Relaxed structures: PbSrRu2O6

Hydrostatic pressure was applied to PbSrRu2O6. The atoms and the lattice relaxed at each pressure.

PbSrRu2O6 (Fm-3m), at 1.5 GPa, spin-polarized, relaxed in PBEsol (VASP):
{"group": "Fm-3m", "cell": {"a": 7.828}, "sites": [["O", "24d", 0, 0.25, 0.25], ["Pb", "4b", 0, 0, 0.5], ["Ru", "8c", 0.25, 0.25, 0.25], ["Sr", "4a", 0, 0, 0]]}

PbSrRu2O6 (Fm-3m), at 3 GPa, spin-polarized, relaxed in PBEsol (VASP):
{"group": "Fm-3m", "cell": {"a": 7.809}, "sites": [["O", "24d", 0, 0.25, 0.25], ["Pb", "4b", 0, 0, 0.5], ["Ru", "8c", 0.25, 0.25, 0.25], ["Sr", "4a", 0, 0, 0]]}

PbSrRu2O6 (Fm-3m), at 6 GPa, spin-polarized, relaxed in PBEsol (VASP):
{"group": "Fm-3m", "cell": {"a": 7.773}, "sites": [["O", "24d", 0, 0.25, 0.25], ["Pb", "4b", 0, 0, 0.5], ["Ru", "8c", 0.25, 0.25, 0.25], ["Sr", "4a", 0, 0, 0]]}
